ZrNbSe2Te2 (P-3m1)

This crystal was derived from HfPtSe2Te2 (P-3m1; itself made from PtSe2 by substitution) by replacing Hf by Zr, then replacing Pt by Ti, then replacing Ti by Nb.

Method
We optimised the atoms and lattice with plane-wave r2SCAN+rVV10 in VASP, keeping the symmetry. We then ran the hybrid HSE06 (VASP) and LDA+SOC (GPAW) on the result. For comparison we relaxed it with rev-vdW-DF2 (VASP).

Computing times, on virtual CPUs of a shared Intel Xeon server
Method | k-points | One run
r2SCAN+rVV10 (VASP) | 11×11×3 | not given
rev-vdW-DF2 (VASP) | 11×11×3 | not given
LDA+SOC (GPAW) | 11×11×3 | 2.3 min on 2 CPUs
OFR2 (VASP) | 11×11×3 | not given
r2SCAN (VASP) | 11×11×3 | not given
HSE06 (VASP) | 12×12×4 | not given
PBEsol+DMFT (w2dynamics) | 10×10×2 | not given
One run is the wall time to compute the 6-atom cell from scratch, at fixed geometry with those k-points, plus any analysis of its bands, orbitals and charges, which differs between methods. HSE06 (VASP) takes its exact exchange from every second k-point along each axis. DMFT's k-points and times are for primitive cells, which can have fewer atoms, and one run covers its bands and all the iterations of its loop.

HSE06 tends to make a metal's bands too wide and its moments too large, so a GGA is often nearer to measurement. The density of states is a broadened average over interpolated bands, and can be 20% or more from the value at the Fermi level itself.

Structure
The crystal is trigonal (P-3m1). Its primitive cell in JSON:
{"lattice_angstrom": [[3.7172, 0.0, 0.0], [-1.8586, 3.2192, 0.0], [0.0, 0.0, 13.0794]], "species": ["Se", "Se", "Te", "Te", "Zr", "Nb"], "fractional": [[0.6667, 0.3333, 0.3814], [0.3333, 0.6667, 0.6186], [0.3333, 0.6667, 0.1454], [0.6667, 0.3333, 0.8546], [0.0, 0.0, 0.0], [0.0, 0.0, 0.5]]}

Properties
Method | Formation energy (eV/atom) | Volume per atom (Å³) | Density of states at E_F (states/eV per atom)
r2SCAN+rVV10 | −0.928 | 26.08 | 0.60
HSE06 | n/a | n/a | 0.44
rev-vdW-DF2 | −0.806 | 25.23 | 0.68
LDA+SOC | n/a | n/a | 0.71

It has no band gap in r2SCAN+rVV10. It has none in HSE06 either. Dynamical mean-field theory (PBEsol+DMFT in w2dynamics; U = 3 eV and J = 0.48 eV on Nb d; a static U of 3 eV on Se p and 2 eV on Te p) describes the paramagnet at 600 K. Such results depend on U and J, and some true Mott insulators stay metals. The paramagnet is a Fermi liquid. It has a mass enhancement of 1.2 and no large unscreened d moment.

Stability
At 0 K, rev-vdW-DF2 in the program Quantum ESPRESSO finds no imaginary vibration at the zone centre.